Crystal record: Sc3Pd2Ru (P4/mmm)

This crystal was built from Sc3Pd2Ni (P4/mmm) by replacing Ni by Ru.

How was it computed?
Structure relaxed by r2SCAN in a DFT program. Relaxed separately: the hybrid HSE06.

Computing times, on virtual CPUs of a shared AMD EPYC server
Method | k-points | One run
r2SCAN | 11×11×4 | 38 s on 1 CPU
r2SCAN+rVV10 | 11×11×4 | 21 s on 1 CPU
HSE06 | 9×9×3 | 34 s on 4 CPUs
PBEsol+DMFT (w2dynamics) | 12×12×4 | not given
One run is the wall time to compute the 6-atom cell from scratch, at fixed geometry with those k-points, plus any analysis of its bands, orbitals and charges, which differs between methods. DMFT's k-points and times are for primitive cells, which can have fewer atoms, and one run covers its bands and all the iterations of its loop.

The plasma energy is the unscreened one, from the bands' slopes on the Fermi surface, which was sampled on a fine grid of its own, and not on the k-mesh. It is not the plasmon's energy, which is shifted by transitions between bands. Among metals that have been measured, Drude fits to optical data mostly come within 10% of such values for simple and noble metals. They are up to about 40% lower for transition metals and their compounds, and lower still for strongly correlated ones. The mean over directions is a root mean square. The resistivity is only the part that phonons cause in a perfect, ordered crystal, by the Boltzmann equation with harmonic phonons and no thermal expansion. In tests, half of 74 compounds measured 1.1 to 2 times r2SCAN's value, or 1.2 to 2.1 times PBEsol's, in part from their defects. A quarter measured more, carbides often several times as much, and a few about a third less than was computed. The mean over directions is the inverse of the mean conductivity, and is near a polycrystal's value. HSE06 tends to make a metal's bands too wide and its moments too large, so a GGA is often nearer to measurement.

Where are the atoms?
The crystal is tetragonal (P4/mmm). Its primitive cell in POSCAR format:
Sc3Pd2Ru
1.0
3.2596 0 0
0 3.2596 0
0 0 9.7621
Sc Ru Pd
3 1 2
Direct
0 0 0
0 0 0.3434
0 0 0.6566
0.5 0.5 0.5
0.5 0.5 0.1659
0.5 0.5 0.8341

What is known of its stability?
At 0 K, r2SCAN finds no imaginary vibration in a supercell of 192 atoms.

What does the calculation predict?
Formation energy (eV/atom): r2SCAN gives −0.882, HSE06 gives −1.014
Volume per atom (Å³): r2SCAN gives 17.29, HSE06 gives 17.32
Resistivity from phonons at 300 K (mean over directions), in μΩ cm: r2SCAN gives 9.7
Drude plasma energy (mean over directions), in eV: r2SCAN gives 5.20

It has no band gap in r2SCAN. It has none in HSE06 either. Dynamical mean-field theory (PBEsol+DMFT in w2dynamics; U = 5.1 eV and J = 0.7 eV on Pd d; U = 4.7 eV and J = 0.62 eV on Ru d) describes the paramagnet at 600 K. Such results depend on U and J. The paramagnet is a Fermi liquid. It has a mass enhancement of 1.0 and no large unscreened d moment.